GeSnC3 (Imm2)

This crystal was derived from GeSiC3 (Imm2; itself made from C by substitution) by replacing Si by Sn.

r2SCAN: meta-GGA DFT (VASP), gave the structure
PBEsol: plane-wave DFT (VASP), relaxed for itself
PET-MAD-S 1.6: machine-learned potential, relaxed for itself

Computing times, on virtual CPUs of a shared Intel Xeon server
Method | k-points | One run
r2SCAN (VASP) | 12×12×12 | 3.2 min on 12 CPUs
PBEsol (VASP) | 12×12×12 | 2.2 min on 8 CPUs
MVS (VASP) | 12×12×12 | 3.3 min on 8 CPUs
PET-MAD-S 1.6 | n/a | under 1 s on 1 CPU
One run is the wall time to compute the 10-atom cell from scratch, at fixed geometry with those k-points, plus any analysis of its bands, orbitals and charges, which differs between methods.

A machine-learned potential finds that this structure, once disturbed, distorts and gains at least 269 meV per atom. The formation energy's elemental references include diamond-cubic C. The density of states is a broadened average over interpolated bands, and can be 20% or more from the value at the Fermi level itself.

{"space_group": "Imm2 (No. 44)", "abc_angstrom": [3.199, 16.196, 4.773], "angles": [90, 90, 90], "sites": [["C", "4d", 0, 0.1022, 0.0626], ["C", "4d", 0, 0.3929, 0.7498], ["C", "4d", 0, 0.3169, 0.9303], ["Sn", "4d", 0, 0.195, 0.7279], ["Ge", "2b", 0.5, 0, 0.469], ["Ge", "2a", 0, 0, 0.84]]}

Property | Method and value
Formation energy (eV/atom) | r2SCAN gives 1.073, PBEsol gives 1.039, PET-MAD-S 1.6 gives 1.098
Volume per atom (Å³) | r2SCAN gives 12.36, PBEsol gives 11.99, PET-MAD-S 1.6 gives 12.21
Density of states within 0.4 eV of E_F (states/eV per atom) | r2SCAN gives 0.12, PBEsol gives 0.17

It has no band gap in r2SCAN, and the states at the Fermi level are mainly C s, C p and Ge p.

At 0 K, PET-MAD-S 1.6 finds it unstable against strain. In r2SCAN it is unstable against its elements.